Relaxed structures: Hf3PtS4Se4

One point defect at a time was put into Hf3PtS4Se4: S vacancy (site 1 of 4); Se vacancy (site 3 of 4). The perfect cell has 24 atoms. Its lattice was held, and the atoms relaxed.

Hf3PtS4Se4 (Cm), relaxed in r2SCAN+D3(BJ) (VASP):
{"group": "Cm", "cell": {"a": 24.57, "b": 3.666, "c": 6.237, "beta": 102.66}, "sites": [["Hf", "2a", 0.2547, 0.5, 0.7613], ["Hf", "2a", 0.2548, 0, 0.2594], ["Hf", "2a", 0.4978, 0.5, 0.0193], ["Pt", "2a", 0.4991, 0, 0.4797], ["S", "2a", 0.0506, 0.5, 0.8551], ["S", "2a", 0.3129, 0.5, 0.1461], ["S", "2a", 0.3138, 0, 0.6459], ["S", "2a", 0.4369, 0, 0.1118], ["Se", "2a", 0.0652, 0, 0.4027], ["Se", "2a", 0.187, 0.5, 0.3672], ["Se", "2a", 0.1874, 0, 0.8676], ["Se", "2a", 0.44, 0.5, 0.584]]}

Hf3PtS4Se4 (Cm), relaxed in rev-vdW-DF2 (VASP):
{"group": "Cm", "cell": {"a": 24.429, "b": 3.667, "c": 6.21, "beta": 102.49}, "sites": [["Hf", "2a", 0.0024, 0, 0.9756], ["Hf", "2a", 0.245, 0, 0.2368], ["Hf", "2a", 0.2451, 0.5, 0.739], ["Pt", "2a", 0.0007, 0.5, 0.5268], ["S", "2a", 0.0654, 0.5, 0.8941], ["S", "2a", 0.1848, 0.5, 0.3518], ["S", "2a", 0.1859, 0, 0.8508], ["S", "2a", 0.4493, 0, 0.1468], ["Se", "2a", 0.0605, 0, 0.417], ["Se", "2a", 0.314, 0.5, 0.1316], ["Se", "2a", 0.3145, 0, 0.6318], ["Se", "2a", 0.4321, 0.5, 0.5979]]}

A neutral S vacancy (site 1 of 4) in Hf3PtS4Se4 (Cm), 24-atom cell, relaxed in r2SCAN+D3(BJ) (VASP):
23
Lattice="-1.6791 -3.6655 6.0062 -1.6791 3.6655 6.0062 -10.8189 1.8328 -5.8201" pbc="T T T"
Se -10.726 1.716 -1.62
Hf -5.949 0.001 -1.404
Se -4.655 1.826 0.023
S -7.857 0 0.239
Hf -12.36 2.025 0.494
Hf -12.358 5.306 0.494
S -10.912 3.665 1.399
Hf -6.762 -1.834 1.607
S -11.45 0 1.588
Se -2.107 0.013 1.605
Hf -6.763 1.834 1.61
Se -5.48 -0.002 3.04
Se -5.491 3.667 3.043
S -8.682 -1.826 3.239
S -8.681 1.826 3.24
Se -12.404 1.949 4.386
Hf -7.607 -0.001 4.602
S -2.575 1.833 4.636
Se -6.324 1.839 6.031
S -9.509 0 6.24
Se -3.788 -0.013 7.611
Pt -2.579 1.833 8.732
Pt -2.574 -1.833 8.935

A neutral S vacancy (site 1 of 4) in Hf3PtS4Se4 (Cm), 24-atom cell, relaxed in rev-vdW-DF2 (VASP):
23
Lattice="-1.6818 -3.6667 5.9783 -1.6818 3.6667 5.9783 -10.7642 1.8334 -5.7728" pbc="T T T"
Se -10.634 1.731 -1.592
Hf -5.933 0.002 -1.376
Se -4.615 1.826 0.051
S -7.863 0 0.249
Hf -12.324 2.012 0.518
Hf -12.323 5.322 0.518
S -10.873 3.666 1.439
Hf -6.748 -1.836 1.618
S -11.324 0 1.571
Se -2.147 0.004 1.578
Hf -6.751 1.836 1.623
Se -5.441 -0.002 3.059
Se -5.45 3.668 3.055
S -8.688 -1.827 3.239
S -8.687 1.827 3.24
Se -12.315 1.935 4.387
Hf -7.599 -0.002 4.594
S -2.552 1.834 4.581
Se -6.285 1.841 6.031
S -9.521 0 6.229
Se -3.83 -0.004 7.557
Pt -2.558 1.833 8.672
Pt -2.544 -1.833 8.845

A neutral Se vacancy (site 3 of 4) in Hf3PtS4Se4 (Cm), 24-atom cell, relaxed in r2SCAN+D3(BJ) (VASP):
23
Lattice="-1.6791 -3.6655 6.0062 -1.6791 3.6655 6.0062 -10.8189 1.8328 -5.8201" pbc="T T T"
Pt -11.618 -0.024 -2.689
Pt -11.62 3.687 -2.691
Se -10.557 1.833 -1.452
Se -4.607 1.824 -0.036
S -7.832 -0.001 0.159
Hf -6.739 1.835 1.531
S -11.559 -0.12 1.661
S -11.559 3.783 1.661
Se -5.447 0.002 2.948
Se -5.478 3.665 2.961
S -8.65 -1.822 3.174
S -8.644 1.824 3.165
Hf -7.553 0.001 4.533
Se -11.895 1.829 4.479
Hf -7.589 3.667 4.526
S -2.686 -1.782 4.617
S -2.686 1.78 4.617
Hf -13.974 1.832 5.893
Se -6.287 1.843 5.971
S -9.493 0.003 6.156
Hf -1.776 -0.001 6.289
Hf -8.421 1.832 7.544
Se -3.81 0 7.852

A neutral Se vacancy (site 3 of 4) in Hf3PtS4Se4 (Cm), 24-atom cell, relaxed in rev-vdW-DF2 (VASP):
23
Lattice="-1.6818 -3.6667 5.9783 -1.6818 3.6667 5.9783 -10.7642 1.8334 -5.7728" pbc="T T T"
Pt -11.567 -0.038 -2.678
Se -10.507 1.833 -1.417
Se -4.56 1.822 -0.015
S -7.84 -0.003 0.156
Hf -12.535 1.834 0.549
Hf -6.723 1.837 1.529
S -11.458 -0.127 1.675
S -11.457 3.793 1.675
Se -5.404 0.002 2.948
Se -5.44 3.664 2.963
S -8.651 -1.821 3.168
S -8.644 1.822 3.156
Pt -13.25 0.037 3.299
Hf -7.532 0.001 4.518
Se -11.809 1.831 4.486
Hf -7.574 3.667 4.513
S -2.696 -1.762 4.594
S -2.696 1.762 4.594
Hf -13.93 1.833 5.867
Se -6.242 1.846 5.965
S -9.499 0.003 6.126
Hf -8.41 1.831 7.517
Se -3.869 0 7.804
